Crystal record: Nb2TiMoN4 (Pm)

Nb2TiMoN4 was derived from Nb2VMoN4 (Pm; itself made from NbN by substitution) by replacing V by Ti.

Method
The DFT code relaxed the cell in PBE, with the DFT code's soft PAW datasets, plane waves to 420 eV, Gaussian smearing of 0.1 eV. A copy was also relaxed with the machine-learned potential PET-OMat-S and r2SCAN.

Computing times, on virtual CPUs of a shared Intel Xeon (Granite Rapids) server
Method | k-points | One run
PBE | 8×14×7 | 1.7 min on 2 CPUs
r2SCAN | 8×14×7 | 2.3 min on 2 CPUs
PET-OMat-S | n/a | under 1 s on 1 CPU
One run is the wall time to compute the 8-atom cell from scratch, at fixed geometry with those k-points, plus any analysis of its bands, orbitals and charges, which differs between methods.

Structure
The crystal is monoclinic (Pm). Its primitive cell in JSON:
{"lattice_angstrom": [[0.0, -0.0025, 5.0486], [2.8319, 0.0, 0.0], [0.0, 5.8303, -0.001]], "species": ["N", "N", "N", "N", "Ti", "Nb", "Nb", "Mo"], "fractional": [[0.6706, 0.0, 0.0029], [0.6645, 0.0, 0.4948], [0.1634, 0.0, 0.2531], [0.1674, 0.0, 0.749], [0.8336, 0.5, 0.2507], [0.8318, 0.5, 0.7483], [0.3348, 0.5, 0.0033], [0.334, 0.5, 0.4979]]}

Ti has 6 N at 2.18 to 2.19 Å; Nb has 6 N at 2.21 to 2.22 Å; Mo has 6 N at 2.19 to 2.20 Å.

Properties
Method | Formation energy (eV/atom) | Volume per atom (Å³) | Bulk modulus (GPa)
PBE | −1.083 | 10.42 | n/a
PET-OMat-S | −1.114 | 10.52 | 315
r2SCAN | −1.271 | 10.33 | n/a

It has no band gap in PBE.

Stability
At 0 K, PET-OMat-S finds no imaginary vibration in a supercell of 32 atoms.